Relaxed structures: Mg4ZnO5

In Mg4ZnO5, every O atom was replaced by S or Se. Each began in the structure of Mg4ZnO5, and the atoms and the lattice relaxed within its symmetry.

Mg4ZnO5 (I4/m), relaxed in r2SCAN+D3(BJ) (our DFT code):
{"group": "I4/m", "cell": {"a": 6.64, "c": 4.195}, "sites": [["Mg", "8h", 0.1018, 0.2999, 0], ["O", "2a", 0, 0, 0], ["O", "8h", 0.1024, 0.304, 0.5], ["Zn", "2b", 0, 0, 0.5]]}

Mg4ZnO5 (I4/m), relaxed in PBEsol0 (VASP):
{"group": "I4/m", "cell": {"a": 6.622, "c": 4.185}, "sites": [["Mg", "8h", 0.1017, 0.2999, 0], ["O", "2a", 0, 0, 0], ["O", "8h", 0.1023, 0.3038, 0.5], ["Zn", "2b", 0, 0, 0.5]]}

Mg4ZnO5 (I4/m), relaxed in WC (SIESTA):
{"group": "I4/m", "cell": {"a": 6.716, "c": 4.247}, "sites": [["Mg", "8h", 0.1019, 0.2994, 0], ["O", "2a", 0, 0, 0], ["O", "8h", 0.1016, 0.3031, 0.5], ["Zn", "2b", 0, 0, 0.5]]}

Mg4ZnS5 (I4/m), relaxed in r2SCAN (our DFT code):
{"group": "I4/m", "cell": {"a": 8.184, "c": 5.181}, "sites": [["Mg", "8h", 0.1001, 0.2989, 0], ["S", "2a", 0, 0, 0], ["S", "8h", 0.0975, 0.2963, 0.5], ["Zn", "2b", 0, 0, 0.5]]}

Mg4ZnS5 (I4/m), relaxed in PBEsol (our DFT code):
{"group": "I4/m", "cell": {"a": 8.143, "c": 5.155}, "sites": [["Mg", "8h", 0.0997, 0.2989, 0], ["S", "2a", 0, 0, 0], ["S", "8h", 0.0969, 0.2952, 0.5], ["Zn", "2b", 0, 0, 0.5]]}

Mg4ZnS5 (I4/m), relaxed in r2SCAN+D3(BJ) (our DFT code):
{"group": "I4/m", "cell": {"a": 8.131, "c": 5.147}, "sites": [["Mg", "8h", 0.1, 0.299, 0], ["S", "2a", 0, 0, 0], ["S", "8h", 0.0976, 0.2964, 0.5], ["Zn", "2b", 0, 0, 0.5]]}

Mg4ZnS5 (I4/m), relaxed in HSE06 (VASP):
{"group": "I4/m", "cell": {"a": 8.168, "c": 5.17}, "sites": [["Mg", "8h", 0.1002, 0.2991, 0], ["S", "2a", 0, 0, 0], ["S", "8h", 0.0979, 0.297, 0.5], ["Zn", "2b", 0, 0, 0.5]]}

Mg4ZnSe5 (I4/m), relaxed in r2SCAN (our DFT code):
{"group": "I4/m", "cell": {"a": 8.606, "c": 5.446}, "sites": [["Mg", "8h", 0.0999, 0.299, 0], ["Se", "2a", 0, 0, 0], ["Se", "8h", 0.097, 0.2956, 0.5], ["Zn", "2b", 0, 0, 0.5]]}

Mg4ZnSe5 (I4/m), relaxed in PBEsol (our DFT code):
{"group": "I4/m", "cell": {"a": 8.564, "c": 5.419}, "sites": [["Mg", "8h", 0.0992, 0.2991, 0], ["Se", "2a", 0, 0, 0], ["Se", "8h", 0.0965, 0.2942, 0.5], ["Zn", "2b", 0, 0, 0.5]]}

Mg4ZnSe5 (I4/m), relaxed in r2SCAN+D3(BJ) (our DFT code):
{"group": "I4/m", "cell": {"a": 8.547, "c": 5.409}, "sites": [["Mg", "8h", 0.0998, 0.2991, 0], ["Se", "2a", 0, 0, 0], ["Se", "8h", 0.0971, 0.2957, 0.5], ["Zn", "2b", 0, 0, 0.5]]}

Mg4ZnSe5 (I4/m), relaxed in PBEsol0 (VASP):
{"group": "I4/m", "cell": {"a": 8.521, "c": 5.393}, "sites": [["Mg", "8h", 0.0995, 0.2991, 0], ["Se", "2a", 0, 0, 0], ["Se", "8h", 0.0968, 0.2951, 0.5], ["Zn", "2b", 0, 0, 0.5]]}

Mg4ZnSe5 (I4/m), relaxed in HSE06 (VASP):
{"group": "I4/m", "cell": {"a": 8.589, "c": 5.435}, "sites": [["Mg", "8h", 0.1, 0.2991, 0], ["Se", "2a", 0, 0, 0], ["Se", "8h", 0.0973, 0.2961, 0.5], ["Zn", "2b", 0, 0, 0.5]]}

Mg4ZnSe5 (I4/m), relaxed in WC (SIESTA):
{"group": "I4/m", "cell": {"a": 8.634, "c": 5.459}, "sites": [["Mg", "8h", 0.0991, 0.2992, 0], ["Se", "2a", 0, 0, 0], ["Se", "8h", 0.0966, 0.2944, 0.5], ["Zn", "2b", 0, 0, 0.5]]}
